Monoclinic Au6In5 from first principles

Au6In5 was derived from Au6Sn5 (C2/m) by replacing Sn by In.

We optimised the atoms and lattice with plane-wave PBEsol in our DFT code, keeping the symmetry. We then ran the hybrid HSE06 (our DFT code) on the result. For comparison we relaxed it with the machine-learned potential MACE-MPA-0 and r2SCAN (VASP).

Computing times, on virtual CPUs of a shared AMD EPYC server
Method | k-points | One run
PBEsol (our DFT code) | 8×7×7 | 3.1 min on 2 CPUs
r2SCAN (VASP) | 8×7×7 | not given
HSE06 (our DFT code) | 8×7×7 | 4.7 min on 16 CPUs
HSEsol (our DFT code) | 8×7×7 | 5 min on 16 CPUs
MACE-MPA-0 | n/a | under 1 s on 1 CPU
One run is the wall time to compute the 11-atom cell from scratch, at fixed geometry with those k-points, plus any analysis of its bands, orbitals and charges, which differs between methods.

A machine-learned potential finds that this structure, once disturbed, distorts and gains at least 9 meV per atom. HSE06 tends to make a metal's bands too wide and its moments too large, so a GGA is often nearer to measurement. The density of states is a broadened average over interpolated bands, and can be 20% or more from the value at the Fermi level itself.

The crystal is monoclinic (C2/m). Its primitive cell in extended XYZ format, in Å:
11
Lattice="-0.1357 0 -3.5226 0 -4.4188 0 -14.4913 2.2094 -0.7994" pbc="T T T"
In 0 0 0
In -8.839 -2.209 -2.109
In -5.788 0 -2.213
In -3.525 -2.209 -0.548
In -11.102 0 -3.774
Au -11.601 -2.209 -1.984
Au -3.026 0 -2.338
Au -6.307 -2.209 -0.43
Au -8.32 0 -3.892
Au -1.305 -2.209 -2.377
Au -13.322 0 -1.946

Property | Method and value
Formation energy (eV/atom) | PBEsol gives −0.185, MACE-MPA-0 gives −0.186
Volume per atom (Å³) | PBEsol gives 20.46, MACE-MPA-0 gives 21.98, r2SCAN gives 21.20
Bulk modulus (GPa) | MACE-MPA-0 gives 63
Density of states within 0.4 eV of E_F (states/eV per atom) | PBEsol gives 0.33, HSE06 gives 0.28, r2SCAN gives 0.32

It has no band gap in PBEsol. It has none in HSE06 or HSEsol either. r2SCAN in our DFT code has no result, as its relaxation didn't settle in 14 steps.

At 0 K, MACE-MPA-0 finds it unstable, with imaginary vibration at the zone centre (down to 38i cm⁻¹).